Computed properties of WNbAlN3 (P-62c)

This crystal was derived from TaNbVN3 (P-6; itself made from TaN by substitution) by replacing V by Al, then replacing Ta by W, then rearranging the Nb and W atoms into a pattern of space group P-62c.

How was it computed?
We optimised the atoms and lattice with plane-wave PBE in VASP, keeping the symmetry. For comparison we relaxed it with the machine-learned potential PET-OMAD-S.

Computing times, on virtual CPUs of a shared server
Method | k-points | One run
PBE (VASP) | 7×7×6 | 2.3 min on 2 CPUs
PET-OMAD-S | n/a | under 1 s on 1 CPU
One run is the wall time to compute the 12-atom cell from scratch, at fixed geometry with those k-points, plus any analysis of its bands, orbitals and charges, which differs between methods.

A machine-learned potential finds that this structure, once disturbed, distorts and gains at least 10 meV per atom. The density of states is a broadened average over interpolated bands, and can be 20% or more from the value at the Fermi level itself.

Where are the atoms?
The crystal is hexagonal (P-62c). Its primitive cell in POSCAR format:
WNbAlN3
1.0
5.0619 0 0
-2.531 4.3837 0
0 0 5.8702
N Al Nb W
6 2 2 2
Direct
0.3586 0.9923 0
0.3586 0.9923 0.5
0.6336 0.6298 0
0.6336 0.6298 0.5
0.9961 0.3548 0
0.9961 0.3548 0.5
0.9961 0.9923 0
0.9961 0.9923 0.5
0.6628 0.3256 0.25
0.3295 0.659 0.75
0.6628 0.3256 0.75
0.3295 0.659 0.25

What is known of its stability?
At 0 K, PET-OMAD-S finds it unstable, with imaginary vibration at the zone centre (down to 149i cm⁻¹). In PBE another ordering, of space group P-62m, lies 11 meV/atom lower.

What does the calculation predict?
Formation energy (eV/atom): PBE gives −0.639, PET-OMAD-S gives −0.848
Volume per atom (Å³): PBE gives 10.86, PET-OMAD-S gives 10.62
Bulk modulus (GPa): PET-OMAD-S gives 287
Density of states within 0.4 eV of E_F (states/eV per atom): PBE gives 0.26

It has no band gap in PBE, and the states at the Fermi level are mainly W d and Nb d.